Computed properties of MgHf2Ir (Fm-3m)

MgHf2Ir was modelled from MgSc2Ir (Fm-3m) by replacing Sc by Hf.

We optimised the atoms and lattice with plane-wave r2SCAN in our DFT code, keeping the symmetry. For comparison we relaxed it with PBEsol (our DFT code).

Computing times, on virtual CPUs of a shared AMD EPYC server
Method | k-points | One run
r2SCAN (our DFT code) | 9×9×9 | 17 s on 1 CPU
PBEsol (our DFT code) | 9×9×9 | 12 s on 1 CPU
r2SCAN+SOC (our DFT code) | 9×9×9 | 44 s on 1 CPU
HSE06 (our DFT code) | 7×7×7 | 25 s on 4 CPUs
One run is the wall time to compute the 4-atom cell from scratch, at fixed geometry with those k-points, plus any analysis of its bands, orbitals and charges, which differs between methods.

The plasma energy is the unscreened one, from the bands' slopes on the Fermi surface, which was sampled on a fine grid of its own, and not on the k-mesh. It is not the plasmon's energy, which is shifted by transitions between bands. Among metals that have been measured, Drude fits to optical data mostly come within 10% of such values for simple and noble metals. They are up to about 40% lower for transition metals and their compounds, and lower still for strongly correlated ones. Spin-orbit coupling can matter with Hf and Ir: in tests on metals with 5d elements, it lowered the plasma energy by 5% typically and 17% at most. The product ρλ of resistivity and mean free path follows from the Fermi surface alone, which was sampled on a fine grid of its own, and not on the k-mesh. It assumes one mean free path λ for all electrons, and gives neither ρ nor λ by itself. The smaller it is, the less resistivity a thin film's or wire's surfaces add. As a guide to real films it is rough: among metals that have been measured, fits to resistivity against thickness match it for some, and are larger for most, at times tenfold. Spin-orbit coupling can matter with Hf and Ir: in tests on W and Pt, it raised ρλ by 10 to 25%.

Formation energy (eV/atom): r2SCAN gives −0.369, PBEsol gives −0.305
Volume per atom (Å³): r2SCAN gives 18.53, PBEsol gives 18.20
Drude plasma energy (mean over directions), in eV: r2SCAN gives 3.42, PBEsol gives 3.50
Resistivity times mean free path, ρλ (mean over directions), in 10⁻¹⁶ Ω m²: r2SCAN gives 12.7, PBEsol gives 12.3

It has no band gap in r2SCAN, and the states at the Fermi level are mainly Hf d and Ir d. It has none in HSE06 either.

At 0 K, PBEsol finds an imaginary vibration in a supercell of 256 atoms, which may only come from too few k-points, though PBEsol in the program Quantum ESPRESSO finds no imaginary vibration at the zone centre.

data_MgHf2Ir
_symmetry_space_group_name_H-M 'Fm-3m'
_symmetry_Int_Tables_number 225
_cell_length_a 6.668
_cell_length_b 6.668
_cell_length_c 6.668
_cell_angle_alpha 90
_cell_angle_beta 90
_cell_angle_gamma 90
loop_
_atom_site_label
_atom_site_fract_x
_atom_site_fract_y
_atom_site_fract_z
Mg1 0 0 0
Hf1 0.25 0.25 0.25
Ir1 0 0 0.5